Relaxed structures: HfPtS4

Sheets with different numbers of (100) layers were taken from layered HfPtS4, stacked as in the bulk. Indices refer to the conventional cell of the ordered crystal (P2/m). On the hexagonal axes of the simpler crystal in which Hf and Pt aren't told apart, (100) is of the type {0001}. Each sheet stands free in vacuum, and its atoms and in-plane lattice relaxed.

A sheet of HfPtS4 (P2/m), 1 layer, unstable to distortion according to a learned potential, relaxed in rev-vdW-DF2 (VASP) (doubtful: the cell's symmetry or starting geometry may have kept it from a lower structure):
6
Lattice="3.5866 0 0 0 5.8993 0 0 0 15.9774" pbc="T T F"
S 0 3.962 6.503
S 1.793 0.827 6.585
Pt 0 0 7.989
Hf 1.793 2.95 7.989
S 1.793 5.072 9.392
S 0 1.937 9.474

A sheet of HfPtS4 (P2/m), 2 layers, relaxed in rev-vdW-DF2 (VASP) (doubtful: the cells may differ in a second way, such as a distortion that only some of them made, so their differences needn't come from the stated change):
12
Lattice="3.5803 0 0 0 5.8835 0 0 0 21.7178" pbc="T T F"
S 1.79 0.878 6.484
S 0 3.983 6.681
Pt 0 0.122 7.985
Hf 1.79 2.755 8.068
S 1.79 5.085 9.289
S 0 1.98 9.641
S 0 4.115 12.076
S 1.79 1.01 12.429
Hf 1.79 3.34 13.65
Pt 0 0.09 13.733
S 0 2.113 15.037
S 1.79 5.217 15.233
